Relaxed structures: CdZnF4

Films of CdZnF4 were cut with (010) or (100) faces. Each has the bulk's composition, and bare surfaces. Indices refer to the conventional cell of the ordered crystal (Cmmm). On the tetragonal axes of the simpler crystal in which Zn and Cd aren't told apart, (010) is of the type {110} and (100) is of the type {110}. The in-plane lattice was held at the bulk's, and all atoms relaxed.

The (010) surface of CdZnF4 (Cmmm), 14.0 Å film, relaxed in PBEsol (Quantum ESPRESSO):
24
Lattice="3.3006 0 0 0 6.9541 0 0 0 26.0569" pbc="T T F"
F 0 0 6.421
Zn 1.65 0 7.481
F 1.65 2.081 7.61
F 1.65 4.873 7.61
Cd 0 3.477 7.944
F 0 0 8.931
F 0 3.477 10.121
Cd 0 0 11.121
F 1.65 1.491 11.28
F 1.65 5.463 11.28
Zn 1.65 3.477 11.445
F 0 3.477 12.674
F 0 0 13.383
Zn 1.65 0 14.612
F 1.65 1.986 14.777
F 1.65 4.968 14.777
Cd 0 3.477 14.936
F 0 0 15.936
F 0 3.477 17.126
Cd 0 0 18.112
F 1.65 1.396 18.447
F 1.65 5.558 18.447
Zn 1.65 3.477 18.576
F 0 3.477 19.636

The (100) surface of CdZnF4 (Cmmm), 13.9 Å film, relaxed in PBEsol (Quantum ESPRESSO):
24
Lattice="7.0047 0 0 0 3.3006 0 0 0 26.3996" pbc="T T F"
F 3.502 1.65 6.458
Cd 3.502 0 7.782
F 1.2 0 7.901
F 5.805 0 7.901
Zn 0 1.65 8.129
F 3.502 1.65 9.358
F 0 1.65 10.086
Zn 3.502 1.65 11.325
F 2.217 0 11.408
F 4.788 0 11.408
Cd 0 0 11.597
F 0 1.65 13.061
F 3.502 1.65 13.339
Cd 3.502 0 14.803
F 1.285 0 14.992
F 5.719 0 14.992
Zn 0 1.65 15.075
F 3.502 1.65 16.313
F 0 1.65 17.041
Zn 3.502 1.65 18.27
F 2.303 0 18.499
F 4.702 0 18.499
Cd 0 0 18.617
F 0 1.65 19.942
